InGa3S4Te2 (P1)

InGa3S4Te2 was modelled from Ga2S2Te (Cc) by replacing 25% of the Ga by In in an ordered pattern.

The geometry is from r2SCAN (our DFT code, 500 eV cutoff). Values from the hybrid HSE06 (our DFT code) and PBEsol (our DFT code) follow a separate relaxation.

Computing times, on virtual CPUs of a shared AMD EPYC server
Method | k-points | One run
r2SCAN (our DFT code) | 4×4×4 | 2.1 min on 1 CPU
PBEsol (our DFT code) | 4×4×4 | 80 s on 1 CPU
SCAN+rVV10 (VASP) | 4×4×4 | not given
DD-RSH-CAM (our DFT code) | 2×2×2 | 53 s on 1 CPU
HSE06 (our DFT code) | 3×3×3 | 80 s on 2 CPUs
One run is the wall time to compute the 10-atom cell from scratch, at fixed geometry with those k-points, plus any analysis of its bands, orbitals and charges, which differs between methods. One run of DD-RSH-CAM (our DFT code) leaves out the run for its permittivity. Semilocal runs correct the energies, forces and stresses of HSE06 (our DFT code) for a coarse k-mesh, and a single run's time leaves them out.

Spin-orbit coupling is left out of the properties listed below, though the crystal holds Te. The formation energy's elemental references include the S8 molecule. The HSE06 k-mesh is coarse, which can put its gap about 0.05 eV off.

{"space_group": "P1 (No. 1)", "abc_angstrom": [6.802, 6.919, 7.632], "angles": [116.54, 91.24, 117.88], "sites": [["S", "1a", 0.2886, 0.5397, 0.6297], ["S", "1a", 0.1114, 0.8345, 0.1563], ["S", "1a", 0.7836, 0.202, 0.1402], ["S", "1a", 0.9203, 0.8137, 0.6161], ["In", "1a", 0.0575, 0.052, 0.0051], ["Ga", "1a", 0.9418, 0.4498, 0.4964], ["Ga", "1a", 0.5548, 0.7322, 0.5023], ["Ga", "1a", 0.786, 0.4542, 0.017], ["Te", "1a", 0.4423, 0.5251, 0.1033], ["Te", "1a", 0.6115, 0.1814, 0.616]]}

Band gap (eV): r2SCAN gives 1.95, HSE06 gives 2.47, PBEsol gives 1.38
Formation energy (eV/atom): r2SCAN gives −0.656, HSE06 gives −0.626, PBEsol gives −0.505
Volume per atom (Å³): r2SCAN gives 27.17, HSE06 gives 27.46, PBEsol gives 26.12
Mean static permittivity: r2SCAN gives 10.7, PBEsol gives 12.3

In r2SCAN the gap is direct; the valence edge is mainly S p and Te p.

At 0 K, r2SCAN finds no imaginary vibration at the zone centre. Its r2SCAN energy of mixing from Ga2S2Te and In2S2Te in the Cc structure is −4 meV/atom.